Relaxed structures: Li2NiW2O8

Biaxial strain was applied to Li2NiW2O8 in the (010) plane. Positive strain is tensile. The atoms and the rest of the lattice relaxed, so that the only stress is the imposed one.

Li2NiW2O8 (P-1), spin-polarized, relaxed in PBE (VASP):
{"group": "P-1", "cell": {"a": 4.955, "b": 5.633, "c": 5.885, "alpha": 108.66, "beta": 91.56, "gamma": 115.57}, "sites": [["Li", "2i", 0.0352, 0.0718, 0.7477], ["Ni", "1d", 0.5, 0, 0], ["O", "2i", 0.0385, 0.7615, 0.9223], ["O", "2i", 0.0424, 0.7257, 0.4576], ["O", "2i", 0.4523, 0.2792, 0.3313], ["O", "2i", 0.493, 0.2472, 0.8131], ["W", "2i", 0.2603, 0.532, 0.3331]]}

Li2NiW2O8 (P-1), -1% biaxial strain in the (010) plane, spin-polarized, relaxed in PBE (VASP):
{"group": "P-1", "cell": {"a": 4.905, "b": 5.644, "c": 5.826, "alpha": 108.53, "beta": 91.56, "gamma": 115.16}, "sites": [["Li", "2i", 0.032, 0.0668, 0.7451], ["Ni", "1d", 0.5, 0, 0], ["O", "2i", 0.0383, 0.7604, 0.9254], ["O", "2i", 0.0401, 0.725, 0.4573], ["O", "2i", 0.4534, 0.2795, 0.3311], ["O", "2i", 0.4898, 0.2464, 0.8142], ["W", "2i", 0.2603, 0.5318, 0.3308]]}

Li2NiW2O8 (P-1), +1% biaxial strain in the (010) plane, spin-polarized, relaxed in PBE (VASP):
{"group": "P-1", "cell": {"a": 5.005, "b": 5.624, "c": 5.943, "alpha": 108.79, "beta": 91.55, "gamma": 115.98}, "sites": [["Li", "2i", 0.0383, 0.077, 0.7503], ["Ni", "1d", 0.5, 0, 0], ["O", "2i", 0.0388, 0.7627, 0.9192], ["O", "2i", 0.0447, 0.7263, 0.458], ["O", "2i", 0.4514, 0.279, 0.3316], ["O", "2i", 0.4963, 0.2479, 0.8118], ["W", "2i", 0.2601, 0.5322, 0.3354]]}

Li2NiW2O8 (P-1), +2% biaxial strain in the (010) plane, spin-polarized, relaxed in PBE (VASP):
{"group": "P-1", "cell": {"a": 5.054, "b": 5.616, "c": 6.002, "alpha": 108.91, "beta": 91.55, "gamma": 116.4}, "sites": [["Li", "2i", 0.0416, 0.0823, 0.7533], ["Ni", "1d", 0.5, 0, 0], ["O", "2i", 0.0393, 0.7642, 0.9158], ["O", "2i", 0.047, 0.7269, 0.4581], ["O", "2i", 0.4506, 0.2789, 0.3319], ["O", "2i", 0.4994, 0.2488, 0.8107], ["W", "2i", 0.26, 0.5325, 0.3376]]}

Li2NiW2O8 (P-1), +2% biaxial strain in the (010) plane, other dimensions held, spin-polarized, relaxed in PBE (VASP):
{"group": "P-1", "cell": {"a": 5.054, "b": 5.667, "c": 6.002, "alpha": 108.93, "beta": 91.56, "gamma": 115.95}, "sites": [["Li", "2i", 0.0423, 0.0805, 0.7532], ["Ni", "1d", 0.5, 0, 0], ["O", "2i", 0.038, 0.7635, 0.9151], ["O", "2i", 0.046, 0.7248, 0.4574], ["O", "2i", 0.4528, 0.2815, 0.3326], ["O", "2i", 0.4983, 0.7498, 0.1893], ["W", "2i", 0.2597, 0.532, 0.3368]]}
